Relaxed structures: RuAl6Si2

Films of RuAl6Si2 with (10-10) faces were cut to different thicknesses. Each has the bulk's composition, and bare surfaces. Indices refer to the conventional cell of the ordered crystal (P-62m). The in-plane lattice was held at the bulk's, and all atoms relaxed.

RuAl6Si2 (P-62m), relaxed in PBEsol:
{"group": "P-62m", "cell": {"a": 6.746, "c": 3.59}, "sites": [["Al", "3f", 0, 0.3818, 0], ["Al", "3g", 0, 0.74, 0.5], ["Ru", "1a", 0, 0, 0], ["Si", "2d", "1/3", "2/3", 0.5]]}

RuAl6Si2 (P-62m), relaxed in r2SCAN+SOC:
{"group": "P-62m", "cell": {"a": 6.736, "c": 3.609}, "sites": [["Al", "3f", 0, 0.3808, 0], ["Al", "3g", 0, 0.74, 0.5], ["Ru", "1a", 0, 0, 0], ["Si", "2d", "1/3", "2/3", 0.5]]}

The (10-10) surface of RuAl6Si2 (P-62m), 5.8 Å film, relaxed in r2SCAN:
9
Lattice="6.7366 0 0 0 3.6088 0 0 0 17.4615" pbc="T T F"
Si 6.672 1.804 6.65
Al 4.994 0 6.776
Al 2.324 1.804 7.335
Al 0.62 0 8.731
Ru 3.296 0 8.731
Al 5.156 1.804 8.731
Al 2.324 1.804 10.127
Al 4.994 0 10.686
Si 6.672 1.804 10.811

The (10-10) surface of RuAl6Si2 (P-62m), 5.8 Å film, relaxed in PBEsol:
9
Lattice="6.7459 0 0 0 3.5901 0 0 0 17.4615" pbc="T T F"
Al 4.972 0 6.747
Si 6.68 1.795 6.665
Al 2.345 1.795 7.306
Al 0.635 0 8.731
Ru 3.308 0 8.731
Al 5.169 1.795 8.731
Al 2.345 1.795 10.156
Al 4.972 0 10.715
Si 6.68 1.795 10.797

The (10-10) surface of RuAl6Si2 (P-62m), 5.8 Å film, relaxed in r2SCAN+SOC:
9
Lattice="6.7363 0 0 0 3.6091 0 0 0 17.4615" pbc="T T F"
Si 6.671 1.805 6.65
Al 4.994 0 6.776
Al 2.324 1.805 7.334
Al 0.62 0 8.731
Ru 3.296 0 8.731
Al 5.156 1.805 8.731
Al 2.324 1.805 10.127
Al 4.994 0 10.685
Si 6.671 1.805 10.812

The (10-10) surface of RuAl6Si2 (P-62m), 11.7 Å film, relaxed in r2SCAN:
18
Lattice="6.7366 0 0 0 3.6088 0 0 0 23.3036" pbc="T T F"
Si 6.716 1.804 6.725
Al 5.093 0 6.876
Al 2.364 1.804 7.314
Ru 3.326 0 8.641
Al 0.703 0 8.771
Al 5.112 1.804 8.83
Al 2.458 1.804 10.196
Si 6.706 1.804 10.736
Al 4.573 0 10.973
Al 1.205 0 12.331
Si 3.338 1.804 12.568
Al 5.827 1.804 13.107
Al 4.071 0 14.533
Al 1.743 1.804 14.474
Ru 6.695 0 14.663
Al 5.732 1.804 15.989
Al 1.725 0 16.428
Si 3.348 1.804 16.579

The (10-10) surface of RuAl6Si2 (P-62m), 11.7 Å film, relaxed in PBEsol:
18
Lattice="6.7459 0 0 0 3.5901 0 0 0 23.3036" pbc="T T F"
Si 6.725 1.795 6.718
Al 5.051 0 6.831
Al 2.381 1.795 7.282
Ru 3.333 0 8.643
Al 0.71 0 8.776
Al 5.118 1.795 8.82
Al 2.466 1.795 10.196
Si 6.718 1.795 10.73
Al 4.6 0 10.97
Al 1.227 0 12.334
Si 3.345 1.795 12.574
Al 5.839 1.795 13.107
Al 4.083 0 14.527
Al 1.745 1.795 14.483
Ru 6.706 0 14.661
Al 5.754 1.795 16.021
Al 1.678 0 16.473
Si 3.352 1.795 16.586

The (10-10) surface of RuAl6Si2 (P-62m), 11.7 Å film, relaxed in r2SCAN+SOC:
18
Lattice="6.7363 0 0 0 3.6091 0 0 0 23.3036" pbc="T T F"
Si 6.716 1.805 6.726
Al 5.094 0 6.877
Al 2.365 1.805 7.314
Ru 3.326 0 8.641
Al 0.703 0 8.77
Al 5.111 1.805 8.829
Al 2.458 1.805 10.197
Si 6.705 1.805 10.735
Al 4.571 0 10.973
Al 1.203 0 12.33
Si 3.337 1.805 12.568
Al 5.826 1.805 13.107
Al 4.071 0 14.534
Al 1.743 1.805 14.474
Ru 6.694 0 14.662
Al 5.733 1.805 15.99
Al 1.726 0 16.427
Si 3.348 1.805 16.578

The (10-10) surface of RuAl6Si2 (P-62m), 17.5 Å film, relaxed in r2SCAN:
27
Lattice="6.7366 0 0 0 3.6088 0 0 0 29.1457" pbc="T T F"
Si 6.718 1.804 6.716
Al 5.09 0 6.881
Al 2.362 1.804 7.329
Ru 3.331 0 8.658
Al 0.706 0 8.805
Al 5.115 1.804 8.835
Al 2.463 1.804 10.221
Si 6.72 1.804 10.711
Al 4.562 0 11.004
Al 1.302 0 12.368
Si 3.352 1.804 12.61
Al 5.855 1.804 13.064
Al 4.173 0 14.573
Ru 6.728 0 14.573
Al 1.733 1.804 14.573
Al 5.855 1.804 16.081
Si 3.352 1.804 16.536
Al 1.302 0 16.778
Al 4.562 0 18.142
Si 6.72 1.804 18.435
Al 2.463 1.804 18.925
Al 0.706 0 20.341
Al 5.115 1.804 20.311
Ru 3.331 0 20.487
Al 2.362 1.804 21.816
Al 5.09 0 22.265
Si 6.718 1.804 22.429

The (10-10) surface of RuAl6Si2 (P-62m), 17.5 Å film, relaxed in PBEsol:
27
Lattice="6.7459 0 0 0 3.5901 0 0 0 29.1457" pbc="T T F"
Si 6.727 1.795 6.706
Al 5.062 0 6.839
Al 2.377 1.795 7.297
Ru 3.338 0 8.654
Al 0.711 0 8.799
Al 5.126 1.795 8.821
Al 2.471 1.795 10.218
Si 6.731 1.795 10.703
Al 4.6 0 10.994
Al 1.293 0 12.356
Si 3.355 1.795 12.608
Al 5.86 1.795 13.063
Al 4.164 0 14.573
Ru 6.734 0 14.573
Al 1.734 1.795 14.573
Al 5.86 1.795 16.082
Si 3.355 1.795 16.538
Al 1.293 0 16.789
Al 4.6 0 18.152
Si 6.731 1.795 18.442
Al 2.471 1.795 18.928
Al 0.711 0 20.346
Al 5.126 1.795 20.325
Ru 3.338 0 20.492
Al 2.377 1.795 21.848
Al 5.062 0 22.307
Si 6.727 1.795 22.44

The (10-10) surface of RuAl6Si2 (P-62m), 17.5 Å film, relaxed in r2SCAN+SOC:
27
Lattice="6.7363 0 0 0 3.6091 0 0 0 29.1457" pbc="T T F"
Si 6.721 1.805 6.717
Al 5.093 0 6.884
Al 2.365 1.805 7.331
Ru 3.333 0 8.66
Al 0.707 0 8.804
Al 5.117 1.805 8.835
Al 2.462 1.805 10.222
Si 6.718 1.805 10.711
Al 4.56 0 11.005
Al 1.299 0 12.368
Si 3.349 1.805 12.611
Al 5.853 1.805 13.064
Al 4.17 0 14.573
Ru 6.726 0 14.573
Al 1.73 1.805 14.573
Al 5.853 1.805 16.081
Si 3.349 1.805 16.535
Al 1.299 0 16.778
Al 4.56 0 18.14
Si 6.718 1.805 18.435
Al 2.462 1.805 18.924
Al 0.707 0 20.342
Al 5.117 1.805 20.311
Ru 3.333 0 20.485
Al 2.365 1.805 21.815
Al 5.093 0 22.262
Si 6.721 1.805 22.428
